Relaxed structures: W5Mo2

A uniaxial stress strained W5Mo2 along [010]. Positive strain is tensile. Indices refer to the conventional cell of the ordered crystal (Fmmm). On the cubic axes of the simpler crystal in which Mo and W aren't told apart, [010] is of the type <110>. The atoms and the rest of the lattice relaxed, so that the only stress is the imposed one.

W5Mo2 (Fmmm), +1.2% uniaxial strain along [010], relaxed in r2SCAN:
{"group": "Fmmm", "cell": {"a": 3.152, "b": 4.533, "c": 31.192}, "sites": [["Mo", "8i", 0, 0, 0.2855], ["W", "4a", 0, 0, 0], ["W", "8i", 0, 0, 0.1433], ["W", "8i", 0, 0, 0.4283]]}

W5Mo2 (Fmmm), +1.2% uniaxial strain along [010], relaxed in PBEsol:
{"group": "Fmmm", "cell": {"a": 3.136, "b": 4.506, "c": 31.041}, "sites": [["Mo", "8i", 0, 0, 0.2854], ["W", "4a", 0, 0, 0], ["W", "8i", 0, 0, 0.1435], ["W", "8i", 0, 0, 0.4283]]}

W5Mo2 (Fmmm), +2.4% uniaxial strain along [010], relaxed in r2SCAN:
{"group": "Fmmm", "cell": {"a": 3.144, "b": 4.586, "c": 31.066}, "sites": [["Mo", "8i", 0, 0, 0.2855], ["W", "4a", 0, 0, 0], ["W", "8i", 0, 0, 0.1433], ["W", "8i", 0, 0, 0.4283]]}

W5Mo2 (Fmmm), +2.4% uniaxial strain along [010], relaxed in PBEsol:
{"group": "Fmmm", "cell": {"a": 3.127, "b": 4.559, "c": 30.916}, "sites": [["Mo", "8i", 0, 0, 0.2854], ["W", "4a", 0, 0, 0], ["W", "8i", 0, 0, 0.1435], ["W", "8i", 0, 0, 0.4282]]}

W5Mo2 (Fmmm), +3.6% uniaxial strain along [010], relaxed in r2SCAN:
{"group": "Fmmm", "cell": {"a": 3.137, "b": 4.64, "c": 30.942}, "sites": [["Mo", "8i", 0, 0, 0.2855], ["W", "4a", 0, 0, 0], ["W", "8i", 0, 0, 0.1433], ["W", "8i", 0, 0, 0.4283]]}

W5Mo2 (Fmmm), +3.6% uniaxial strain along [010], relaxed in PBEsol:
{"group": "Fmmm", "cell": {"a": 3.119, "b": 4.613, "c": 30.796}, "sites": [["Mo", "8i", 0, 0, 0.2853], ["W", "4a", 0, 0, 0], ["W", "8i", 0, 0, 0.1435], ["W", "8i", 0, 0, 0.4282]]}

W5Mo2 (Fmmm), +3.6% uniaxial strain along [010], other dimensions held, relaxed in r2SCAN:
{"group": "Fmmm", "cell": {"a": 3.161, "b": 4.64, "c": 31.317}, "sites": [["Mo", "8i", 0, 0, 0.2856], ["W", "4a", 0, 0, 0], ["W", "8i", 0, 0, 0.1432], ["W", "8i", 0, 0, 0.4284]]}

W5Mo2 (Fmmm), +3.6% uniaxial strain along [010], other dimensions held, relaxed in PBEsol:
{"group": "Fmmm", "cell": {"a": 3.145, "b": 4.613, "c": 31.167}, "sites": [["Mo", "8i", 0, 0, 0.2854], ["W", "4a", 0, 0, 0], ["W", "8i", 0, 0, 0.1434], ["W", "8i", 0, 0, 0.4283]]}
